Relaxed structures: Si3C2

In Si3C2, every Si atom was replaced by Ge or Sn. Each began in the structure of Si3C2, and the atoms and the lattice relaxed within its symmetry.

Si3C2 (I-4m2), unstable to distortion according to a learned potential, relaxed in PBEsol (VASP):
{"group": "I-4m2", "cell": {"a": 2.881, "c": 27.842}, "sites": [["C", "2b", 0, 0, 0.5], ["C", "2d", 0, 0.5, 0.75], ["C", "4e", 0, 0, 0.2809], ["Si", "4e", 0, 0, 0.1091], ["Si", "4f", 0, 0.5, 0.1766], ["Si", "4f", 0, 0.5, 0.541]]}

Ge3C2 (I-4m2), unstable to distortion according to a learned potential, relaxed in PBEsol (VASP):
{"group": "I-4m2", "cell": {"a": 2.871, "c": 34.528}, "sites": [["C", "2b", 0, 0, 0.5], ["C", "2d", 0, 0.5, 0.75], ["C", "4e", 0, 0, 0.2743], ["Ge", "4e", 0, 0, 0.1198], ["Ge", "4f", 0, 0.5, 0.1881], ["Ge", "4f", 0, 0.5, 0.5374]]}

Sn3C2 (I-4m2), unstable to distortion according to a learned potential, relaxed in PBEsol (VASP):
{"group": "I-4m2", "cell": {"a": 3.042, "c": 39.297}, "sites": [["C", "2b", 0, 0, 0.5], ["C", "2d", 0, 0.5, 0.75], ["C", "4e", 0, 0, 0.2706], ["Sn", "4e", 0, 0, 0.1119], ["Sn", "4f", 0, 0.5, 0.1882], ["Sn", "4f", 0, 0.5, 0.538]]}

Ge3C2 (I-4m2), held on the lattice of Si3C2, relaxed in PBEsol (VASP):
{"group": "I-4m2", "cell": {"a": 2.881, "c": 27.844}, "sites": [["C", "2b", 0, 0, 0.5], ["C", "2d", 0, 0.5, 0.75], ["C", "4e", 0, 0, 0.278], ["Ge", "4e", 0, 0, 0.1114], ["Ge", "4f", 0, 0.5, 0.179], ["Ge", "4f", 0, 0.5, 0.5418]]}
